Computed properties of Ca3PbGa4O10 (P1)

Ca3PbGa4O10 was built from Ca2Ga2O5 (Ima2) by replacing 25% of the Ca by Pb in an ordered pattern.

Structure relaxed by PBEsol in our DFT code. Also run on that structure: the hybrid HSE06 (VASP). Relaxed separately: the machine-learned potential MACE-MPA-0+D3(BJ).

Computing times, on virtual CPUs of a shared AMD EPYC server
Method | k-points | One run
PBEsol (our DFT code) | 4×4×4 | 1.8 min on 1 CPU
r2SCAN (our DFT code) | 4×4×4 | 79 s on 1 CPU
HSE06 (VASP) | 2×2×2 | not given
MACE-MPA-0+D3(BJ) | n/a | under 1 s on 1 CPU
One run is the wall time to compute the 18-atom cell from scratch, at fixed geometry with those k-points, plus any analysis of its bands, orbitals and charges, which differs between methods.

Spin-orbit coupling is left out of the properties listed below, though the crystal holds Pb.

The crystal is triclinic (P1). Its primitive cell in extended XYZ format, in Å:
18
Lattice="-0.029 -0.001 5.4249 -0.0176 5.6228 -0.001 -7.3508 2.8339 2.7513" pbc="T T T"
O -3.721 6.328 4.758
O -3.466 2.045 1.988
O -7.235 6.985 4.088
O -0.226 1.444 1.32
O -0.287 1.374 4.021
O -7.24 7.057 6.743
O -5.309 3.237 5.397
O -2.113 5.184 2.444
O -2.123 3.242 5.103
O -5.322 5.37 2.445
Pb -5.687 2.979 2.692
Ca -1.622 5.466 5.445
Ca -1.563 2.986 2.729
Ca -5.816 5.499 5.465
Ga -0.079 5.623 2.646
Ga -0.088 2.818 5.36
Ga -3.667 6.033 2.882
Ga -3.674 2.41 5.577

Method | Band gap (eV) | Formation energy (eV/atom) | Volume per atom (Å³) | Bulk modulus (GPa)
PBEsol | 1.99 | −2.213 | 12.42 | 134
HSE06 | 3.39 | n/a | n/a | n/a
MACE-MPA-0+D3(BJ) | n/a | −2.381 | 12.69 | 126

In PBEsol the gap is indirect; the valence edge is mainly O p and Pb s; the conduction edge is mainly Ga s and O s.

At 0 K, PBEsol finds no imaginary vibration at the zone centre. Its PBEsol energy of mixing from Ca2Ga2O5 and Pb2Ga2O5 in the Ima2 structure is +4 meV/atom.